Computed properties of HfTi2PtAu2Al3 (Amm2)

HfTi2PtAu2Al3 was built from HfTi2IrAu2Al3 (Amm2) by replacing Ir by Pt.

How was it computed?
The geometry is from r2SCAN (our DFT code, 500 eV cutoff) under symmetry constraints. Values from the hybrid HSE06 (our DFT code) follow a separate relaxation.

Computing times, on virtual CPUs of a shared AMD EPYC server
Method | k-points | One run
r2SCAN (our DFT code) | 8×6×6 | 91 s on 1 CPU
TM (VASP) | 8×6×6 | not given
r2SCAN+SOC (our DFT code) | 8×6×6 | 2 min on 2 CPUs
HSE06 (our DFT code) | 8×6×6 | 85 s on 8 CPUs
PBEsol+DMFT (w2dynamics) | 8×6×6 | not given
One run is the wall time to compute the 9-atom cell from scratch, at fixed geometry with those k-points, plus any analysis of its bands, orbitals and charges, which differs between methods. DMFT's k-points and times are for primitive cells, which can have fewer atoms, and one run covers its bands and all the iterations of its loop.

The resistivity is only the part that phonons cause in a perfect, ordered crystal, by the Boltzmann equation with harmonic phonons and no thermal expansion. In tests, half of 74 compounds measured 1.1 to 2 times r2SCAN's value, or 1.2 to 2.1 times PBEsol's, in part from their defects. A quarter measured more, carbides often several times as much, and a few about a third less than was computed. Spin-orbit coupling is left out, and can matter with Au or Hf or Pt: in tests with Ta, W, Re, Ir and Pt, leaving it out put the resistivity 4 to 36% low. The mean over directions is the inverse of the mean conductivity, and is near a polycrystal's value. HSE06 tends to make a metal's bands too wide and its moments too large, so a GGA is often nearer to measurement.

Where are the atoms?
data_HfTi2PtAu2Al3
_symmetry_space_group_name_H-M 'Amm2'
_symmetry_Int_Tables_number 38
_cell_length_a 4.015
_cell_length_b 11.538
_cell_length_c 6.599
_cell_angle_alpha 90
_cell_angle_beta 90
_cell_angle_gamma 90
loop_
_atom_site_label
_atom_site_fract_x
_atom_site_fract_y
_atom_site_fract_z
Al1 0.5 0 0.3452
Al2 0.5 0.3763 0.2133
Ti1 0 0.2052 0.3871
Hf1 0 0 0.0051
Pt1 0 0 0.5848
Au1 0.5 0.1694 0.0929

What is known of its stability?
At 0 K, r2SCAN finds no imaginary vibration in a supercell of 108 atoms, though the machine-learned potential SevenNet-0 finds it unstable, with imaginary vibration in a supercell of 72 atoms (down to 33i cm⁻¹).

What does the calculation predict?
Property | Method and value
Formation energy (eV/atom) | r2SCAN gives −0.746, HSE06 gives −0.751
Volume per atom (Å³) | r2SCAN gives 16.98, HSE06 gives 16.94
Resistivity from phonons at 300 K (mean over directions), in μΩ cm | r2SCAN gives 62.9

It has no band gap in r2SCAN. It has none in HSE06 either. Dynamical mean-field theory (PBEsol+DMFT in w2dynamics; U = 3.7 eV and J = 0.57 eV on Ti d) describes the paramagnet at 600 K. Such results depend on U and J. The paramagnet is a Fermi liquid. It has a mass enhancement of 1.1 and no large unscreened d moment.